Relaxed structures: TiNb4

Films of TiNb4 were cut with (001), (100) or (110) faces. Each has the bulk's composition, and bare surfaces. Indices refer to the conventional cell of the ordered crystal (C2/m). On the cubic axes of the simpler crystal in which Ti and Nb aren't told apart, (001) is of the type {433}, (100) is of the type {211} and (110) is of the type {321}. The in-plane lattice was held at the bulk's, and all atoms relaxed.

TiNb4 (C2/m), relaxed in PBEsol:
{"group": "C2/m", "cell": {"a": 13.598, "b": 4.572, "c": 2.813, "beta": 98.69}, "sites": [["Nb", "4i", 0.0985, 0.5, 0.4238], ["Nb", "4i", 0.1993, 0, 0.7939], ["Ti", "2a", 0, 0, 0]]}

TiNb4 (C2/m), relaxed in r2SCAN+D3(BJ)-ATM:
{"group": "C2/m", "cell": {"a": 13.758, "b": 4.597, "c": 2.821, "beta": 98.82}, "sites": [["Nb", "4i", 0.0981, 0.5, 0.4286], ["Nb", "4i", 0.1992, 0, 0.793], ["Ti", "2a", 0, 0, 0]]}

The (001) surface of TiNb4 (C2/m), 8.3 Å film, relaxed in r2SCAN:
15
Lattice="7.286 0.0199 0 -1.4694 4.368 0 0 0 20.9198" pbc="T T F"
Nb 4.692 1.578 6.776
Nb 2.37 0.797 7.198
Ti 5.356 4.233 7.72
Nb 2.748 3.355 8.282
Nb -0.081 2.404 8.761
Nb 4.563 1.535 9.378
Nb 1.89 0.636 9.806
Ti 4.997 4.112 10.46
Nb 2.286 3.2 11.113
Nb -0.386 2.301 11.542
Nb 4.258 1.432 12.159
Nb 1.429 0.481 12.638
Ti 4.638 3.991 13.2
Nb 1.807 3.039 13.722
Nb -0.515 2.258 14.144

The (001) surface of TiNb4 (C2/m), 8.3 Å film, relaxed in PBEsol:
15
Lattice="7.1727 0.0012 0 -1.4577 4.3331 0 0 0 20.9198" pbc="T T F"
Nb 4.688 1.577 6.838
Nb 2.293 0.771 7.258
Ti 5.237 4.173 7.741
Nb 2.678 3.313 8.294
Nb -0.094 2.38 8.753
Nb 4.478 1.507 9.406
Nb 1.861 0.626 9.841
Ti 4.909 4.063 10.46
Nb 2.241 3.166 11.078
Nb -0.376 2.285 11.514
Nb 4.197 1.412 12.167
Nb 1.424 0.479 12.626
Ti 4.58 3.953 13.179
Nb 1.81 3.02 13.662
Nb -0.586 2.215 14.081

The (001) surface of TiNb4 (C2/m), 8.3 Å film, relaxed in r2SCAN+D3(BJ)-ATM:
15
Lattice="7.2542 0.0155 0 -1.4656 4.3566 0 0 0 20.9198" pbc="T T F"
Nb 4.677 1.573 6.781
Nb 2.347 0.789 7.205
Ti 5.329 4.217 7.727
Nb 2.73 3.343 8.285
Nb -0.081 2.397 8.762
Nb 4.542 1.528 9.38
Nb 1.882 0.633 9.814
Ti 4.973 4.098 10.46
Nb 2.274 3.19 11.105
Nb -0.385 2.295 11.54
Nb 4.238 1.426 12.158
Nb 1.426 0.48 12.635
Ti 4.616 3.978 13.193
Nb 1.809 3.034 13.715
Nb -0.521 2.25 14.139

The (100) surface of TiNb4 (C2/m), 13.4 Å film, relaxed in r2SCAN:
10
Lattice="4.6085 0 0 0 2.8289 0 0 0 25.0731" pbc="T T F"
Nb 2.304 0.091 6.576
Nb 0 0.907 7.781
Ti 2.304 1.775 9.049
Nb 0 2.805 10.475
Nb 2.304 0.806 11.834
Nb 0 1.753 13.239
Nb 2.304 2.583 14.598
Ti 0 0.785 16.024
Nb 2.304 1.652 17.292
Nb 0 2.469 18.497

The (100) surface of TiNb4 (C2/m), 13.4 Å film, relaxed in PBEsol:
10
Lattice="4.5717 0 0 0 2.8129 0 0 0 25.0731" pbc="T T F"
Nb 2.286 0.079 6.667
Nb 0 0.903 7.847
Ti 2.286 1.77 9.11
Nb 0 2.777 10.51
Nb 2.286 0.799 11.844
Nb 0 1.746 13.229
Nb 2.286 2.581 14.564
Ti 0 0.775 15.963
Nb 2.286 1.642 17.226
Nb 0 2.466 18.406

The (100) surface of TiNb4 (C2/m), 13.4 Å film, relaxed in r2SCAN+D3(BJ)-ATM:
10
Lattice="4.5965 0 0 0 2.8205 0 0 0 25.0731" pbc="T T F"
Nb 2.298 0.084 6.593
Nb 0 0.902 7.8
Ti 2.298 1.768 9.069
Nb 0 2.793 10.485
Nb 2.298 0.802 11.837
Nb 0 1.75 13.236
Nb 2.298 2.579 14.588
Ti 0 0.784 16.005
Nb 2.298 1.649 17.273
Nb 0 2.468 18.48

The (110) surface of TiNb4 (C2/m), 13.0 Å film, relaxed in r2SCAN:
15
Lattice="2.8289 -0.0064 0 -1.049 7.2101 0 0 0 25.1332" pbc="T T F"
Nb 1.09 0.725 6.688
Nb 0.106 3.182 7.367
Ti 1.884 5.809 8.252
Nb 1.915 1.14 9.118
Nb 0.899 3.741 9.916
Nb 0.01 6.245 10.825
Nb 0.007 1.668 11.694
Ti 1.787 4.211 12.567
Nb 0.737 6.761 13.439
Nb 0.734 2.184 14.308
Nb -0.155 4.688 15.217
Nb 2.707 0.072 16.015
Ti 1.69 2.613 16.881
Nb 0.639 5.247 17.766
Nb 0.704 0.494 18.445

The (110) surface of TiNb4 (C2/m), 13.0 Å film, relaxed in PBEsol:
15
Lattice="2.8129 -0.0001 0 -1.0271 7.0988 0 0 0 25.1332" pbc="T T F"
Nb 1.063 0.732 6.742
Nb 0.099 3.148 7.414
Ti 1.87 5.732 8.269
Nb 1.897 1.141 9.153
Nb 0.896 3.7 9.945
Nb -0.005 6.164 10.838
Nb -0.004 1.644 11.706
Ti 1.786 4.152 12.567
Nb 0.763 6.659 13.427
Nb 0.764 2.139 14.295
Nb -0.137 4.603 15.188
Nb 2.702 0.064 15.981
Ti 1.702 2.571 16.864
Nb 0.659 5.155 17.719
Nb 0.723 0.473 18.391

The (110) surface of TiNb4 (C2/m), 13.0 Å film, relaxed in r2SCAN+D3(BJ)-ATM:
15
Lattice="2.8205 -0.0054 0 -1.0435 7.1788 0 0 0 25.1332" pbc="T T F"
Nb 1.085 0.707 6.698
Nb 0.102 3.17 7.372
Ti 1.869 5.775 8.256
Nb 1.906 1.133 9.128
Nb 0.893 3.722 9.926
Nb 0.007 6.215 10.83
Nb 0.001 1.659 11.695
Ti 1.783 4.194 12.567
Nb 0.744 6.734 13.438
Nb 0.738 2.178 14.303
Nb -0.148 4.671 15.207
Nb 2.703 0.076 16.005
Ti 1.697 2.612 16.877
Nb 0.643 5.223 17.761
Nb 0.703 0.507 18.435
